Tetragonal Sr2PtZnN from first principles

Sr2PtZnN was built from Sr2NiZnN (P4/mmm) by replacing Ni by Pt.

We optimised the atoms and lattice with plane-wave PBEsol in our DFT code, keeping the symmetry. For comparison we relaxed it with the hybrid HSE06 (our DFT code).

Computing times, on virtual CPUs of a shared AMD EPYC server
Method | k-points | One run
PBEsol (our DFT code) | 7×7×11 | 23 s on 1 CPU
r2SCAN (our DFT code) | 7×7×11 | 34 s on 1 CPU
HSE06 (our DFT code) | 6×6×9 | 49 s on 4 CPUs
One run is the wall time to compute the 5-atom cell from scratch, at fixed geometry with those k-points, plus any analysis of its bands, orbitals and charges, which differs between methods.

The plasma energy is the unscreened one, from the bands' slopes on the Fermi surface, which was sampled on a fine grid of its own, and not on the k-mesh. It is not the plasmon's energy, which is shifted by transitions between bands. Among metals that have been measured, Drude fits to optical data mostly come within 10% of such values for simple and noble metals. They are up to about 40% lower for transition metals and their compounds, and lower still for strongly correlated ones. The mean over directions is a root mean square, and can be far from the value in any one direction: here the values in the basal plane and along c differ by a factor of up to 1.6. Spin-orbit coupling can matter with Pt: in tests on metals with 5d elements, it lowered the plasma energy by 5% typically and 17% at most. The resistivity is only the part that phonons cause in a perfect, ordered crystal, by the Boltzmann equation with harmonic phonons and no thermal expansion. In tests, half of 74 compounds measured 1.1 to 2 times r2SCAN's value, or 1.2 to 2.1 times PBEsol's, in part from their defects. A quarter measured more, carbides often several times as much, and a few about a third less than was computed. Spin-orbit coupling is left out, and can matter with Pt: in tests with Ta, W, Re, Ir and Pt, leaving it out put the resistivity 4 to 36% low. The mean over directions is the inverse of the mean conductivity, and is near a polycrystal's value. HSE06 tends to make a metal's bands too wide and its moments too large, so a GGA is often nearer to measurement.

Tetragonal, P4/mmm (No. 123), with a = 5.350 Å, c = 3.826 Å
N 1b (0, 0, 1/2)
Pt 1a (0, 0, 0)
Zn 1c (1/2, 1/2, 0)
Sr 2e (0, 1/2, 1/2)

At 0 K, PBEsol finds no imaginary vibration in a supercell of 80 atoms.

Method | Formation energy (eV/atom) | Volume per atom (Å³) | Resistivity from phonons at 300 K (mean over directions), in μΩ cm | Drude plasma energy (mean over directions), in eV
PBEsol | −0.471 | 21.91 | 15.6 | 5.15
HSE06 | −0.397 | 22.74 | n/a | n/a

It has no band gap in PBEsol. It has none in HSE06 either. Local-orbital LDA in the program SIESTA disagrees on the formation energy, giving −0.652 eV/atom.